Crystal record: TiIn3O6 (R3)

This crystal was derived from Ru2O3 (P-1; itself made from V2O3 by substitution) by replacing Ru by Ti, then replacing 75% of the Ti by In in an ordered pattern.

How was it computed?
We optimised the atoms and lattice with plane-wave PBE in our DFT code, keeping the symmetry. We then ran RPBE+U (VASP; U = 3 eV on Ti d) on the result. For comparison we relaxed it with the machine-learned potential MACE-MPA-0.

Computing times, on virtual CPUs of a shared Intel Xeon (Granite Rapids) server
Method | k-points | One run
PBE (our DFT code) | 7×7×7 | 2.1 min on 2 CPUs
RPBE+U (VASP) | 7×7×7 | not given
r2SCAN (our DFT code) | 7×7×7 | 3.1 min on 2 CPUs
HSE06 (our DFT code) | 4×4×4 | 4.4 min on 2 CPUs
MACE-MPA-0 | n/a | under 1 s on 1 CPU
One run is the wall time to compute the 10-atom cell from scratch, at fixed geometry with those k-points, plus any analysis of its bands, orbitals and charges, which differs between methods.

The spins were started parallel, and another order may lie lower.

Where are the atoms?
The crystal is trigonal (R3). Its primitive cell in POSCAR format:
TiIn3O6
1.0
5.5146 -0.0408 -0.0745
-2.7219 4.7966 0.0454
-2.7035 -1.5804 4.8925
O In Ti
6 3 1
Direct
0.7115 0.9194 0.2564
0.2782 0.0277 0.7386
0.988 0.4604 0.7386
0.9643 0.5449 0.2564
0.337 0.2921 0.2564
0.7109 0.7506 0.7386
0.7775 0.1388 0.9163
0.2196 0.3598 0.5793
0.2226 0.8613 0.0838
0.7903 0.6451 0.4354

What does the calculation predict?
Formation energy (eV/atom): PBE gives −1.828, MACE-MPA-0 gives −2.015
Spin moment per atom (μB): PBE gives 0.04, RPBE+U gives 0.05
Volume per atom (Å³): PBE gives 12.80, MACE-MPA-0 gives 12.64
Bulk modulus (GPa): MACE-MPA-0 gives 143

It has no band gap in PBE, and the states at the Fermi level are mainly Ti d and In s.

What is known of its stability?
At 0 K, MACE-MPA-0 finds no imaginary vibration in a supercell of 80 atoms. Its PBE energy of mixing from Ti2O3 and In2O3 in the R-3c structure is +38 meV/atom.